Relaxed structures: CdZnS2

A uniaxial stress strained CdZnS2 along [100]. Positive strain is tensile. Indices refer to the conventional cell of the ordered crystal (P-4m2). The atoms and the rest of the lattice relaxed, so that the only stress is the imposed one.

CdZnS2 (P-4m2), relaxed in PBE (VASP):
{"group": "P-4m2", "cell": {"a": 4.0, "c": 5.746}, "sites": [["Cd", "1a", 0, 0, 0], ["S", "2g", 0, 0.5, 0.2755], ["Zn", "1c", 0.5, 0.5, 0.5]]}

CdZnS2 (P-4m2), relaxed in PBE+D3 (GPAW):
{"group": "P-4m2", "cell": {"a": 3.946, "c": 5.673}, "sites": [["Cd", "1a", 0, 0, 0], ["S", "2g", 0, 0.5, 0.275], ["Zn", "1c", 0.5, 0.5, 0.5]]}

CdZnS2 (P-4m2), -1.5% uniaxial strain along [100], relaxed in PBE (VASP):
{"group": "Pmm2", "cell": {"a": 3.94, "b": 3.998, "c": 5.801}, "sites": [["Cd", "1a", 0, 0, 0.0015], ["S", "1b", 0, 0.5, 0.274], ["S", "1c", 0.5, 0, 0.7233], ["Zn", "1d", 0.5, 0.5, 0.5012]]}

CdZnS2 (P-4m2), -3% uniaxial strain along [100], relaxed in PBE (VASP):
{"group": "Pmm2", "cell": {"a": 3.88, "b": 3.998, "c": 5.855}, "sites": [["Cd", "1a", 0, 0, 0.003], ["S", "1b", 0, 0.5, 0.2725], ["S", "1c", 0.5, 0, 0.722], ["Zn", "1d", 0.5, 0.5, 0.5024]]}

CdZnS2 (P-4m2), -4.5% uniaxial strain along [100], relaxed in PBE (VASP):
{"group": "Pmm2", "cell": {"a": 3.82, "b": 3.996, "c": 5.907}, "sites": [["Cd", "1a", 0, 0, 0.0046], ["S", "1b", 0, 0.5, 0.271], ["S", "1c", 0.5, 0, 0.7209], ["Zn", "1d", 0.5, 0.5, 0.5035]]}

CdZnS2 (P-4m2), -4.5% uniaxial strain along [100], relaxed in PBE+D3 (GPAW):
{"group": "Pmm2", "cell": {"a": 3.769, "b": 3.942, "c": 5.839}, "sites": [["Cd", "1a", 0, 0, 0.0048], ["S", "1b", 0, 0.5, 0.2701], ["S", "1c", 0.5, 0, 0.7211], ["Zn", "1d", 0.5, 0.5, 0.504]]}

CdZnS2 (P-4m2), -4.5% uniaxial strain along [100], relaxed in r2SCAN (GPAW):
{"group": "Pmm2", "cell": {"a": 3.77, "b": 3.945, "c": 5.861}, "sites": [["Cd", "1a", 0, 0, 0.0047], ["S", "1b", 0, 0.5, 0.2717], ["S", "1c", 0.5, 0, 0.7199], ["Zn", "1d", 0.5, 0.5, 0.5037]]}

CdZnS2 (P-4m2), -4.5% uniaxial strain along [100], other dimensions held, relaxed in PBE (VASP):
{"group": "Pmm2", "cell": {"a": 3.82, "b": 4.0, "c": 5.746}, "sites": [["Cd", "1a", 0, 0, 0.0051], ["S", "1b", 0, 0.5, 0.2711], ["S", "1c", 0.5, 0, 0.7197], ["Zn", "1d", 0.5, 0.5, 0.5041]]}
